Relaxed structures: FeNi4

In FeNi4, one Ni atom in 24 was replaced by Co, Ag or Pt. All runs used one cell of 30 atoms, in which the atoms and the lattice relaxed.

FeNi4 (C2/m), spin-polarized, relaxed in PBE:
{"group": "C2/m", "cell": {"a": 7.905, "b": 3.541, "c": 5.588, "beta": 134.93}, "sites": [["Fe", "2a", 0, 0, 0], ["Ni", "4i", 0.1007, 0.5, 0.8001], ["Ni", "4i", 0.1994, 0, 0.5986]]}

Co substituting for Ni in FeNi4 (C2/m), 1 in 24, spin-polarized, relaxed in PBE:
30
Lattice="-2.788 2.7963 -5.3129 2.788 -2.7963 -5.3129 -5.5906 -5.607 0" pbc="T T T"
Ni -5.025 -3.921 -8.855
Ni -0.564 -1.68 -8.861
Fe -2.796 -2.802 -8.848
Ni -3.356 -4.492 -7.072
Ni -6.699 -3.372 -7.086
Ni -1.116 -3.368 -7.084
Ni -4.471 -2.242 -7.081
Ni 1.111 -2.236 -7.081
Ni -2.23 -1.115 -7.086
Fe -0.001 -0.005 -7.08
Ni -3.904 -6.173 -5.313
Co -1.702 -5.051 -5.313
Ni -5.028 -3.92 -5.313
Ni 0.542 -3.922 -5.313
Fe -8.372 -2.81 -5.313
Fe -2.794 -2.797 -5.313
Ni -6.154 -1.676 -5.313
Ni -0.569 -1.685 -5.313
Ni -3.904 -0.568 -5.313
Ni -1.676 0.562 -5.313
Ni -3.356 -4.492 -3.554
Ni -6.699 -3.372 -3.54
Ni -1.116 -3.368 -3.542
Ni -4.471 -2.242 -3.545
Ni 1.111 -2.236 -3.545
Ni -2.23 -1.115 -3.54
Fe -0.001 -0.005 -3.546
Ni -5.025 -3.921 -1.771
Fe -2.796 -2.802 -1.778
Ni -0.564 -1.68 -1.765

Ag substituting for Ni in FeNi4 (C2/m), 1 in 24, spin-polarized, relaxed in PBE:
30
Lattice="-2.8175 2.8165 -5.3456 2.8175 -2.8165 -5.3456 -5.632 -5.6301 0" pbc="T T T"
Ni -5.093 -3.992 -8.871
Fe -2.758 -2.828 -8.853
Ni -0.552 -1.671 -8.915
Ni -3.427 -4.502 -7.166
Ni -1.095 -3.335 -7.166
Ni -6.75 -3.392 -7.123
Ni -4.509 -2.25 -7.149
Ni 1.116 -2.247 -7.136
Ni -2.25 -1.111 -7.12
Fe -0.008 -0.012 -7.122
Ni -4.015 -6.24 -5.346
Ag -1.696 -5.074 -5.346
Ni -5.052 -3.955 -5.346
Ni 0.632 -3.899 -5.346
Fe -2.867 -2.741 -5.346
Ni -6.158 -1.754 -5.346
Ni -0.589 -1.712 -5.346
Ni -3.958 -0.54 -5.346
Ni -1.691 0.571 -5.346
Ni -6.75 -3.392 -3.568
Ni 1.116 -2.247 -3.555
Ni -2.25 -1.111 -3.571
Fe -0.008 -0.012 -3.569
Ni -3.427 -4.502 -3.525
Ni -1.095 -3.335 -3.525
Ni -4.509 -2.25 -3.542
Ni -5.093 -3.992 -1.821
Fe -2.758 -2.828 -1.839
Ni -0.552 -1.671 -1.777
Fe -5.618 -5.615 0

Pt substituting for Ni in FeNi4 (C2/m), 1 in 24, spin-polarized, relaxed in PBE:
30
Lattice="-2.8083 2.8134 -5.3425 2.8083 -2.8134 -5.3425 -5.6208 -5.6309 0" pbc="T T T"
Ni -5.07 -3.974 -8.88
Fe -2.774 -2.82 -8.869
Ni -0.558 -1.68 -8.905
Ni -3.414 -4.506 -7.153
Ni -6.738 -3.395 -7.122
Ni -1.106 -3.349 -7.149
Ni -4.497 -2.25 -7.126
Ni 1.12 -2.246 -7.127
Ni -2.246 -1.112 -7.121
Fe -0.01 -0.012 -7.116
Ni -3.971 -6.223 -5.343
Pt -1.689 -5.064 -5.343
Ni -5.057 -3.948 -5.343
Ni 0.611 -3.908 -5.343
Fe -8.417 -2.819 -5.343
Fe -2.842 -2.764 -5.343
Ni -6.161 -1.742 -5.343
Ni -0.576 -1.691 -5.343
Ni -3.933 -0.554 -5.343
Ni -1.69 0.569 -5.343
Ni -6.738 -3.395 -3.563
Ni -4.497 -2.25 -3.559
Ni 1.12 -2.246 -3.558
Ni -2.246 -1.112 -3.564
Fe -0.01 -0.012 -3.569
Ni -3.414 -4.506 -3.532
Ni -1.106 -3.349 -3.536
Ni -5.07 -3.974 -1.805
Fe -2.774 -2.82 -1.816
Ni -0.558 -1.68 -1.78
